Computed properties of Au6BSi2 (P-62m)

This crystal was built from Ni6BSi2 (P-62m) by replacing Ni by Au.

PBE: plane-wave DFT (VASP), gave the structure
SevenNet-0: machine-learned potential, relaxed for itself

Computing times, on virtual CPUs of a shared server
Method | k-points | One run
PBE (VASP) | 7×7×12 | 3.1 min on 1 CPU
r2SCAN (VASP) | 7×7×12 | 3.6 min on 8 CPUs
SevenNet-0 | n/a | under 1 s on 1 CPU
One run is the wall time to compute the 9-atom cell from scratch, at fixed geometry with those k-points, plus any analysis of its bands, orbitals and charges, which differs between methods.

The cell's proportions changed by 33% as it relaxed. A machine-learned potential finds that this structure, once disturbed, distorts and gains at least 60 meV per atom. The density of states is a broadened average over interpolated bands, and can be 20% or more from the value at the Fermi level itself.

The crystal is hexagonal (P-62m). Its primitive cell in fractional coordinates:
a, b, c = 8.002, 8.002, 2.797 Å; α, β, γ = 90°, 90°, 120°
B 0 0 0.5
Si 0.3333 0.6667 0
Si 0.6667 0.3333 0
Au 0.7815 0.7815 0
Au 0 0.2185 0
Au 0.4626 0.4626 0.5
Au 0 0.5374 0.5
Au 0.2185 0 0
Au 0.5374 0 0.5

Method | Formation energy (eV/atom) | Volume per atom (Å³) | Density of states at E_F (states/eV per atom)
PBE | 0.255 | 17.23 | 0.28
SevenNet-0 | 0.225 | 17.47 | n/a

It has no band gap in PBE.

At 0 K, SevenNet-0 finds it unstable, with imaginary vibration at the zone centre (down to 65i cm⁻¹). In PBE it is unstable against its elements.